Relaxed structures: ZrTa3Si4

Hydrostatic pressure was applied to ZrTa3Si4. The atoms and the lattice relaxed at each pressure.

ZrTa3Si4 (Pmm2), unstable to distortion according to a learned potential, relaxed in PBEsol (VASP):
{"group": "Pmm2", "cell": {"a": 3.379, "b": 7.913, "c": 4.831}, "sites": [["Si", "2g", 0, 0.2428, 0.6136], ["Si", "2h", 0.5, 0.2499, 0.0976], ["Ta", "1a", 0, 0, 0.9974], ["Ta", "1b", 0, 0.5, 0.9958], ["Ta", "1c", 0.5, 0, 0.4914], ["Zr", "1d", 0.5, 0.5, 0.4992]]}

ZrTa3Si4 (Pmm2), at 1.5 GPa, relaxed in PBEsol (VASP):
{"group": "Pmm2", "cell": {"a": 3.375, "b": 7.892, "c": 4.806}, "sites": [["Si", "2g", 0, 0.243, 0.6121], ["Si", "2h", 0.5, 0.2499, 0.0966], ["Ta", "1a", 0, 0, 0.9983], ["Ta", "1b", 0, 0.5, 0.9972], ["Ta", "1c", 0.5, 0, 0.4926], ["Zr", "1d", 0.5, 0.5, 0.5004]]}

ZrTa3Si4 (Pmm2), at 3 GPa, relaxed in PBEsol (VASP) (doubtful: the cell's symmetry or starting geometry may have kept it from a lower structure):
{"group": "Pmm2", "cell": {"a": 3.392, "b": 7.836, "c": 4.77}, "sites": [["Si", "2g", 0, 0.2433, 0.6082], ["Si", "2h", 0.5, 0.2498, 0.0935], ["Ta", "1a", 0, 0, 0.0015], ["Ta", "1b", 0, 0.5, 0.001], ["Ta", "1c", 0.5, 0, 0.4961], ["Zr", "1d", 0.5, 0.5, 0.504]]}

ZrTa3Si4 (Pmm2), at 4.5 GPa, relaxed in PBEsol (VASP):
{"group": "Pmm2", "cell": {"a": 3.585, "b": 7.521, "c": 4.601}, "sites": [["Si", "2g", 0, 0.2444, 0.5597], ["Si", "2h", 0.5, 0.2478, 0.055], ["Ta", "1a", 0, 0, 0.0445], ["Ta", "1b", 0, 0.5, 0.0442], ["Ta", "1c", 0.5, 0, 0.5435], ["Zr", "1d", 0.5, 0.5, 0.5443]]}

ZrTa3Si4 (Pmm2), at 6 GPa, relaxed in PBEsol (VASP):
{"group": "Pmm2", "cell": {"a": 3.579, "b": 7.503, "c": 4.582}, "sites": [["Si", "2g", 0, 0.2445, 0.5513], ["Si", "2h", 0.5, 0.2478, 0.0512], ["Ta", "1a", 0, 0, 0.0502], ["Ta", "1b", 0, 0.5, 0.0503], ["Ta", "1c", 0.5, 0, 0.5502], ["Zr", "1d", 0.5, 0.5, 0.5503]]}
